Relaxed structures: Se2S

In Se2S, every S atom was replaced by O or Te. Each began in the structure of Se2S, and the atoms and the lattice relaxed within its symmetry.

Se2S (C2), relaxed in optPBE-vdW (VASP) (doubtful: it relaxed to a cell whose proportions differ from the given one's by over 8%):
{"group": "C2", "cell": {"a": 7.352, "b": 4.559, "c": 4.91, "beta": 91.26}, "sites": [["S", "2b", 0, 0.168, 0.5], ["Se", "4c", 0.116, 0.862, 0.8266]]}

Se2S (C2), relaxed in r2SCAN+D4 (VASP):
{"group": "C2", "cell": {"a": 7.391, "b": 4.512, "c": 4.802, "beta": 90.59}, "sites": [["S", "2b", 0, 0.1646, 0.5], ["Se", "4c", 0.1131, 0.8637, 0.8253]]}

Se2O (C2), unstable to distortion according to a learned potential, relaxed in HSE06+D3 (VASP):
{"group": "C2", "cell": {"a": 6.951, "b": 4.467, "c": 4.27, "beta": 90.37}, "sites": [["O", "2b", 0, 0.1216, 0.5], ["Se", "4c", 0.1119, 0.8852, 0.8044]]}

Se2O (C2), unstable to distortion according to a learned potential, relaxed in rVV10 (VASP) (doubtful: it relaxed to a cell whose proportions differ from the given one's by over 8%):
{"group": "C2", "cell": {"a": 6.641, "b": 4.075, "c": 4.444, "beta": 90.86}, "sites": [["O", "2b", 0, 0.1442, 0.5], ["Se", "4c", 0.1266, 0.8739, 0.8067]]}

Se2O (C2), unstable to distortion according to a learned potential, relaxed in r2SCAN+D3(BJ) (our DFT code) (doubtful: it relaxed to a cell whose proportions differ from the given one's by over 8%):
{"group": "C2", "cell": {"a": 6.79, "b": 4.129, "c": 4.303, "beta": 90.49}, "sites": [["O", "2a", 0, 0.6647, 0], ["Se", "4c", 0.1184, 0.9209, 0.6971]]}

Se2O (C2), unstable to distortion according to a learned potential, relaxed in optPBE-vdW (VASP) (doubtful: it relaxed to a cell whose proportions differ from the given one's by over 8%):
{"group": "C2", "cell": {"a": 6.741, "b": 4.201, "c": 4.422, "beta": 91.16}, "sites": [["O", "2b", 0, 0.1382, 0.5], ["Se", "4c", 0.1218, 0.8769, 0.8073]]}

Se2O (C2), unstable to distortion according to a learned potential, relaxed in r2SCAN+D4 (VASP) (doubtful: it relaxed to a cell whose proportions differ from the given one's by over 8%):
{"group": "C2", "cell": {"a": 6.782, "b": 4.132, "c": 4.306, "beta": 90.43}, "sites": [["O", "2a", 0, 0.6644, 0], ["Se", "4c", 0.1186, 0.921, 0.6966]]}

Se2Te (C2), relaxed in r2SCAN+D4 (VASP):
{"group": "C2", "cell": {"a": 7.71, "b": 4.289, "c": 5.323, "beta": 91.17}, "sites": [["Se", "4c", 0.1139, 0.9619, 0.6597], ["Te", "2a", 0, 0.5826, 0]]}
